Computed properties of KB2NbO6 (R-3)

This crystal was modelled from KB2SbO6 (R-3) by replacing Sb by Nb.

The geometry is from r2SCAN (our DFT code, 500 eV cutoff) under symmetry constraints. Single-point runs followed with the hybrid HSE06 (VASP). Values from PBEsol (our DFT code) and the machine-learned potential SevenNet-l3i5 follow a separate relaxation.

Computing times, on virtual CPUs of a shared AMD EPYC server
Method | k-points | One run
r2SCAN (our DFT code) | 6×6×6 | 37 s on 1 CPU
PBEsol (our DFT code) | 6×6×6 | 24 s on 1 CPU
r2SCAN+D3(BJ) (our DFT code) | 6×6×6 | 56 s on 1 CPU
TASK (VASP) | 6×6×6 | not given
HSE06 (VASP) | 3×3×3 | not given
DD-r2SCANH (our DFT code) | 3×3×3 | 46 s on 1 CPU
HSE06+BSE (VASP) | 6×6×6 | not given
SevenNet-l3i5 | n/a | under 1 s on 1 CPU
One run is the wall time to compute the 10-atom cell from scratch, at fixed geometry with those k-points, plus any analysis of its bands, orbitals and charges, which differs between methods. One run of DD-r2SCANH (our DFT code) leaves out the run for its permittivity. The time of a method with +BSE in its name includes its semilocal bands and screening, but not the run whose gap it borrows.

Property | r2SCAN | HSE06 | PBEsol | SevenNet-l3i5
Band gap (eV) | 3.21 | 4.34 | 2.80 | n/a
Formation energy (eV/atom) | −2.684 | n/a | −2.535 | −2.462
Volume per atom (Å³) | 12.53 | n/a | 12.56 | 13.28
Mean static permittivity | 11.6 | n/a | 12.3 | n/a
Bulk modulus (GPa) | n/a | n/a | 52 | 45
Mean electronic permittivity | 3.42 | n/a | 3.67 | n/a
Shear modulus (GPa) | n/a | n/a | 33 | 30
Highest TO phonon at Γ (cm⁻¹) | 1224 | n/a | 1212 | 1174

In r2SCAN the gap is direct; the valence edge is mainly O p; the conduction edge is mainly Nb d. The hybrid DD-r2SCANH in our DFT code disagrees on the band gap, giving 5.83 eV. Excitons were added by the Bethe-Salpeter equation (HSE06+BSE, in VASP), on r2SCAN bands moved rigidly to the gap of HSE06. In tests, such excitons' binding energies lay 10 to 90% above those of published calculations. The ions are held still. In a polar crystal their screening weakens the real binding, at times severalfold if it is well under 1 eV. The equation's k-mesh and limited bands can put its refractive index 5% off, or 10% near the absorption edge. HSE06's gap is often 1 to 3 eV too narrow in a wide-gap crystal, and about 1 eV in a thin film, which puts the excitons too low by as much, and an index up to 15% too high. In HSE06+BSE, the lowest direct exciton's binding energy is 1.31 eV, the lowest bright exciton's energy is 3.52 eV and the mean refractive index at 589 nm is 1.97. The binding energy counts from the smallest direct gap, and that exciton is dark or weak.

At 0 K, r2SCAN finds no imaginary vibration at the zone centre.

The crystal is trigonal, R-3 (No. 148, hexagonal axes), with a = 5.072 Å, c = 16.872 Å. Its sites are B 6c (0, 0, 0.2338); O 18f (0.1000, 0.3057, 0.2347); K 3a (0, 0, 0); Nb 3b (0, 0, 1/2). Nb has 6 O at 1.98 Å.